Relaxed structures: Ti3MoRh2

In Ti3MoRh2, one Ti atom in 12 (8-fold site) was replaced by Mn or Zr. All runs used one cell of 24 atoms, in which the atoms and the lattice relaxed.

Ti3MoRh2 (P4/mmm), relaxed in PBEsol:
{"group": "P4/mmm", "cell": {"a": 3.098, "c": 9.196}, "sites": [["Mo", "1d", 0.5, 0.5, 0.5], ["Rh", "2h", 0.5, 0.5, 0.16], ["Ti", "1a", 0, 0, 0], ["Ti", "2g", 0, 0, 0.3371]]}

Ti3MoRh2 (P4/mmm), relaxed in HSE06:
{"group": "P4/mmm", "cell": {"a": 3.107, "c": 9.272}, "sites": [["Mo", "1d", 0.5, 0.5, 0.5], ["Rh", "2h", 0.5, 0.5, 0.1584], ["Ti", "1a", 0, 0, 0], ["Ti", "2g", 0, 0, 0.3387]]}

Mn substituting for Ti (8-fold site) in Ti3MoRh2 (P4/mmm), 1 in 12, spin-polarized, relaxed in PBEsol:
{"group": "I4/mmm", "cell": {"a": 6.171, "c": 18.42}, "sites": [["Mn", "2a", 0, 0, 0], ["Mo", "8f", 0.25, 0.25, 0.25], ["Rh", "16m", 0.2473, 0.2473, 0.4194], ["Ti", "2b", 0, 0, 0.5], ["Ti", "4c", 0, 0.5, 0], ["Ti", "4e", 0, 0, 0.1644], ["Ti", "4e", 0, 0, 0.3305], ["Ti", "8g", 0, 0.5, 0.1681]]}

Mn substituting for Ti (8-fold site) in Ti3MoRh2 (P4/mmm), 1 in 12, spin-polarized, relaxed in r2SCAN:
{"group": "I4/mmm", "cell": {"a": 6.212, "c": 18.611}, "sites": [["Mn", "2a", 0, 0, 0], ["Mo", "8f", 0.25, 0.25, 0.25], ["Rh", "16m", 0.2465, 0.2465, 0.4194], ["Ti", "2b", 0, 0, 0.5], ["Ti", "4c", 0, 0.5, 0], ["Ti", "4e", 0, 0, 0.1648], ["Ti", "4e", 0, 0, 0.3307], ["Ti", "8g", 0, 0.5, 0.1682]]}

Zr substituting for Ti (8-fold site) in Ti3MoRh2 (P4/mmm), 1 in 12, relaxed in PBEsol:
{"group": "I4/mmm", "cell": {"a": 6.238, "c": 18.453}, "sites": [["Mo", "8f", 0.25, 0.25, 0.25], ["Rh", "16m", 0.2445, 0.2445, 0.4187], ["Ti", "2b", 0, 0, 0.5], ["Ti", "4c", 0, 0.5, 0], ["Ti", "4e", 0, 0, 0.1702], ["Ti", "4e", 0, 0, 0.331], ["Ti", "8g", 0, 0.5, 0.169], ["Zr", "2a", 0, 0, 0]]}

Zr substituting for Ti (8-fold site) in Ti3MoRh2 (P4/mmm), 1 in 12, relaxed in r2SCAN:
{"group": "I4/mmm", "cell": {"a": 6.28, "c": 18.611}, "sites": [["Mo", "8f", 0.25, 0.25, 0.25], ["Rh", "16m", 0.2446, 0.2446, 0.419], ["Ti", "2b", 0, 0, 0.5], ["Ti", "4c", 0, 0.5, 0], ["Ti", "4e", 0, 0, 0.1704], ["Ti", "4e", 0, 0, 0.3311], ["Ti", "8g", 0, 0.5, 0.169], ["Zr", "2a", 0, 0, 0]]}

Zr substituting for Ti (8-fold site) in Ti3MoRh2 (P4/mmm), 1 in 12, relaxed in HSE06:
{"group": "I4/mmm", "cell": {"a": 6.257, "c": 18.604}, "sites": [["Mo", "8f", 0.25, 0.25, 0.25], ["Rh", "16m", 0.2447, 0.2447, 0.4196], ["Ti", "2b", 0, 0, 0.5], ["Ti", "4c", 0, 0.5, 0], ["Ti", "4e", 0, 0, 0.1713], ["Ti", "4e", 0, 0, 0.3305], ["Ti", "8g", 0, 0.5, 0.1698], ["Zr", "2a", 0, 0, 0]]}
